Relaxed structures: Ti3Ru3Ni2Al2

Films of Ti3Ru3Ni2Al2 with (010) faces were cut to different thicknesses. Each has the bulk's composition, and bare surfaces. Indices refer to the conventional cell of the ordered crystal (Amm2). The in-plane lattice was held at the bulk's, and all atoms relaxed.

Ti3Ru3Ni2Al2 (Amm2), relaxed in PBEsol:
{"group": "Amm2", "cell": {"a": 3.087, "b": 4.141, "c": 20.828}, "sites": [["Al", "2a", 0, 0, 0.4002], ["Al", "2a", 0, 0, 0.6012], ["Ni", "2b", 0.5, 0, 0.7016], ["Ni", "2b", 0.5, 0, 0.8998], ["Ru", "2b", 0.5, 0, 0.1013], ["Ru", "2b", 0.5, 0, 0.2994], ["Ru", "2b", 0.5, 0, 0.4987], ["Ti", "2a", 0, 0, 0.1967], ["Ti", "2a", 0, 0, 0.8015], ["Ti", "2a", 0, 0, 0.9997]]}

Ti3Ru3Ni2Al2 (Amm2), relaxed in r2SCAN+rVV10:
{"group": "Amm2", "cell": {"a": 3.095, "b": 4.151, "c": 20.852}, "sites": [["Al", "2a", 0, 0, 0.4003], ["Al", "2a", 0, 0, 0.601], ["Ni", "2b", 0.5, 0, 0.7018], ["Ni", "2b", 0.5, 0, 0.8997], ["Ru", "2b", 0.5, 0, 0.1013], ["Ru", "2b", 0.5, 0, 0.2996], ["Ru", "2b", 0.5, 0, 0.4984], ["Ti", "2a", 0, 0, 0.1966], ["Ti", "2a", 0, 0, 0.8017], ["Ti", "2a", 0, 0, 0.9996]]}

The (010) surface of Ti3Ru3Ni2Al2 (Amm2), 4.1 Å film, relaxed in r2SCAN:
20
Lattice="20.9054 0 0 0 3.1025 0 0 0 15.0685" pbc="T T F"
Ti 6.409 0 6.32
Al 2.058 0 6.428
Ru 8.316 1.551 6.369
Ti 10.464 0 6.589
Al 18.734 0 6.607
Ru 4.2 1.551 6.563
Ru 20.854 1.551 6.608
Ti 14.613 0 6.664
Ni 12.553 1.551 6.713
Ni 16.78 1.551 6.798
Ni 6.327 1.551 8.271
Ti 4.16 0 8.404
Ni 2.1 1.551 8.356
Ti 0.011 0 8.479
Al 8.282 0 8.461
Ru 10.401 1.551 8.461
Ru 14.652 1.551 8.505
Al 12.511 0 8.64
Ti 16.861 0 8.749
Ru 18.768 1.551 8.7

The (010) surface of Ti3Ru3Ni2Al2 (Amm2), 4.1 Å film, relaxed in PBEsol:
20
Lattice="20.8278 0 0 0 3.0865 0 0 0 15.0685" pbc="T T F"
Ti 6.39 0 6.341
Al 2.054 0 6.412
Ru 8.283 1.543 6.399
Ti 10.416 0 6.598
Al 18.667 0 6.572
Ru 4.19 1.543 6.582
Ru 20.779 1.543 6.609
Ti 14.556 0 6.659
Ni 12.504 1.543 6.719
Ni 16.712 1.543 6.785
Ni 2.09 1.543 8.349
Ni 6.298 1.543 8.284
Ti 4.142 0 8.41
Ti 0.003 0 8.47
Al 8.253 0 8.496
Ru 10.365 1.543 8.46
Ru 14.604 1.543 8.486
Al 12.468 0 8.656
Ti 16.804 0 8.727
Ru 18.697 1.543 8.67

The (010) surface of Ti3Ru3Ni2Al2 (Amm2), 4.1 Å film, relaxed in r2SCAN+rVV10:
20
Lattice="20.8527 0 0 0 3.0952 0 0 0 15.0685" pbc="T T F"
Ti 6.39 0 6.323
Al 2.055 0 6.417
Ru 8.298 1.548 6.377
Ti 10.439 0 6.59
Al 18.687 0 6.596
Ru 4.191 1.548 6.564
Ru 20.803 1.548 6.601
Ti 14.573 0 6.657
Ni 12.52 1.548 6.719
Ni 16.734 1.548 6.794
Ni 2.094 1.548 8.35
Ni 6.307 1.548 8.274
Ti 4.146 0 8.411
Ti 0.012 0 8.478
Al 8.261 0 8.472
Ru 10.377 1.548 8.468
Ru 14.617 1.548 8.504
Al 12.481 0 8.651
Ti 16.816 0 8.745
Ru 18.725 1.548 8.691

The (010) surface of Ti3Ru3Ni2Al2 (Amm2), 6.2 Å film, relaxed in r2SCAN:
30
Lattice="20.9054 0 0 0 3.1025 0 0 0 17.137" pbc="T T F"
Ti 6.327 0 6.386
Al 2.131 0 6.529
Ti 10.358 0 6.477
Ti 14.531 0 6.484
Al 18.851 0 6.492
Ru 0.066 1.551 6.542
Ru 8.344 1.551 6.527
Ru 4.31 1.551 6.596
Ni 16.658 1.551 6.647
Ni 12.521 1.551 6.709
Ti 0.048 0 8.569
Ti 4.186 0 8.569
Al 8.279 0 8.569
Al 12.474 0 8.569
Ti 16.818 0 8.569
Ni 2.133 1.551 8.569
Ni 6.27 1.551 8.569
Ru 10.404 1.551 8.569
Ru 14.621 1.551 8.569
Ru 18.797 1.551 8.569
Ni 12.521 1.551 10.428
Ru 4.31 1.551 10.541
Ni 16.658 1.551 10.49
Al 2.131 0 10.608
Al 18.851 0 10.645
Ru 0.066 1.551 10.595
Ru 8.344 1.551 10.61
Ti 10.358 0 10.66
Ti 14.531 0 10.653
Ti 6.327 0 10.751

The (010) surface of Ti3Ru3Ni2Al2 (Amm2), 6.2 Å film, relaxed in PBEsol:
30
Lattice="20.8278 0 0 0 3.0865 0 0 0 17.137" pbc="T T F"
Ti 6.306 0 6.399
Al 2.124 0 6.519
Ti 10.317 0 6.487
Ti 14.485 0 6.503
Al 18.77 0 6.479
Ru 8.319 1.543 6.533
Ru 0.054 1.543 6.566
Ru 4.303 1.543 6.611
Ni 12.473 1.543 6.714
Ni 16.593 1.543 6.654
Ti 0.049 0 8.569
Ti 4.167 0 8.569
Al 8.243 0 8.569
Al 12.426 0 8.569
Ti 16.768 0 8.569
Ni 2.132 1.543 8.569
Ni 6.248 1.543 8.569
Ru 10.362 1.543 8.569
Ru 14.571 1.543 8.569
Ru 18.72 1.543 8.569
Ni 12.473 1.543 10.423
Ru 4.303 1.543 10.526
Ni 16.593 1.543 10.483
Al 2.124 0 10.618
Ti 14.485 0 10.634
Ru 0.054 1.543 10.571
Ru 8.319 1.543 10.604
Ti 6.306 0 10.738
Ti 10.317 0 10.65
Al 18.77 0 10.658

The (010) surface of Ti3Ru3Ni2Al2 (Amm2), 6.2 Å film, relaxed in r2SCAN+rVV10:
30
Lattice="20.8527 0 0 0 3.0952 0 0 0 17.137" pbc="T T F"
Ti 6.312 0 6.388
Al 2.125 0 6.527
Ti 10.338 0 6.476
Ti 14.495 0 6.48
Al 18.798 0 6.487
Ru 0.063 1.548 6.544
Ru 8.325 1.548 6.529
Ru 4.298 1.548 6.598
Ni 16.615 1.548 6.649
Ni 12.49 1.548 6.711
Ti 0.046 0 8.569
Ti 4.174 0 8.569
Al 8.259 0 8.569
Al 12.445 0 8.569
Ti 16.775 0 8.569
Ni 2.127 1.548 8.569
Ni 6.255 1.548 8.569
Ru 10.379 1.548 8.569
Ru 14.585 1.548 8.569
Ru 18.748 1.548 8.569
Ni 12.49 1.548 10.426
Ru 4.298 1.548 10.539
Ni 16.615 1.548 10.488
Al 2.125 0 10.61
Ru 0.063 1.548 10.593
Ru 8.325 1.548 10.608
Ti 6.312 0 10.749
Ti 10.338 0 10.661
Ti 14.495 0 10.657
Al 18.798 0 10.65

The (010) surface of Ti3Ru3Ni2Al2 (Amm2), 8.3 Å film, relaxed in r2SCAN:
40
Lattice="20.9054 0 0 0 3.1025 0 0 0 19.2055" pbc="T T F"
Ti 6.376 0 6.395
Ti 14.526 0 6.434
Ti 10.415 0 6.463
Al 18.801 0 6.46
Ru 8.328 1.551 6.499
Al 2.131 0 6.555
Ru 0.046 1.551 6.597
Ni 16.683 1.551 6.604
Ru 4.282 1.551 6.668
Ni 12.549 1.551 6.686
Al 8.328 0 8.548
Ti 16.791 0 8.51
Ti 20.9 0 8.521
Ru 10.441 1.551 8.488
Ru 14.631 1.551 8.484
Ti 4.18 0 8.569
Al 12.5 0 8.597
Ni 6.274 1.551 8.561
Ru 18.773 1.551 8.598
Ni 2.098 1.551 8.652
Al 2.047 0 10.608
Ti 14.633 0 10.636
Ru 8.321 1.551 10.607
Ni 12.551 1.551 10.554
Ni 16.727 1.551 10.645
Ti 6.338 0 10.695
Ti 10.447 0 10.685
Al 18.78 0 10.658
Ru 4.179 1.551 10.722
Ru 20.894 1.551 10.717
Ni 2.096 1.551 12.52
Ru 14.735 1.551 12.537
Ni 6.23 1.551 12.601
Ru 10.499 1.551 12.609
Al 8.349 0 12.745
Al 12.584 0 12.65
Ti 20.867 0 12.742
Ru 18.781 1.551 12.707
Ti 4.074 0 12.771
Ti 16.829 0 12.81

The (010) surface of Ti3Ru3Ni2Al2 (Amm2), 8.3 Å film, relaxed in PBEsol:
40
Lattice="20.8278 0 0 0 3.0865 0 0 0 19.2055" pbc="T T F"
Ti 6.348 0 6.412
Ti 10.365 0 6.48
Ti 14.486 0 6.463
Al 18.729 0 6.455
Ru 8.295 1.543 6.507
Al 2.127 0 6.553
Ru 0.039 1.543 6.619
Ni 16.624 1.543 6.616
Ru 4.272 1.543 6.692
Ni 12.496 1.543 6.697
Ti -0.001 0 8.526
Al 8.287 0 8.55
Ti 16.74 0 8.522
Ru 10.393 1.543 8.488
Ru 14.583 1.543 8.478
Ti 4.165 0 8.583
Al 12.451 0 8.601
Ni 6.249 1.543 8.568
Ru 18.706 1.543 8.601
Ni 2.096 1.543 8.666
Ni 12.51 1.543 10.539
Al 2.038 0 10.605
Ti 14.579 0 10.622
Ru 8.292 1.543 10.604
Ni 16.663 1.543 10.637
Ti 6.326 0 10.684
Ti 10.413 0 10.68
Al 18.701 0 10.656
Ru 4.17 1.543 10.728
Ru 20.807 1.543 10.717
Ni 2.083 1.543 12.508
Ru 14.686 1.543 12.513
Ni 6.21 1.543 12.589
Ru 10.453 1.543 12.586
Ti 4.073 0 12.743
Al 12.541 0 12.652
Ti 20.779 0 12.725
Ru 18.708 1.543 12.698
Al 8.316 0 12.751
Ti 16.762 0 12.794

The (010) surface of Ti3Ru3Ni2Al2 (Amm2), 8.3 Å film, relaxed in r2SCAN+rVV10:
40
Lattice="20.8527 0 0 0 3.0952 0 0 0 19.2055" pbc="T T F"
Ti 6.361 0 6.4
Ti 14.489 0 6.433
Ti 10.393 0 6.465
Al 18.748 0 6.455
Ru 8.314 1.548 6.506
Al 2.127 0 6.551
Ru 0.044 1.548 6.596
Ni 16.634 1.548 6.609
Ru 4.275 1.548 6.669
Ni 12.517 1.548 6.695
Ti 16.746 0 8.514
Ti 20.847 0 8.52
Ru 10.416 1.548 8.498
Ru 14.594 1.548 8.492
Ti 4.169 0 8.571
Al 8.307 0 8.553
Al 12.469 0 8.605
Ni 2.093 1.548 8.646
Ni 6.259 1.548 8.564
Ru 18.725 1.548 8.596
Al 2.043 0 10.601
Ti 14.596 0 10.635
Ru 8.299 1.548 10.61
Ni 12.519 1.548 10.559
Ni 16.685 1.548 10.641
Ti 6.32 0 10.691
Ti 10.421 0 10.686
Al 18.733 0 10.653
Ru 4.168 1.548 10.714
Ru 20.842 1.548 10.708
Ni 2.091 1.548 12.51
Ru 14.701 1.548 12.536
Ni 6.207 1.548 12.596
Ru 10.47 1.548 12.609
Al 12.553 0 12.655
Ti 20.819 0 12.74
Ru 18.741 1.548 12.699
Ti 4.062 0 12.773
Al 8.322 0 12.75
Ti 16.788 0 12.806
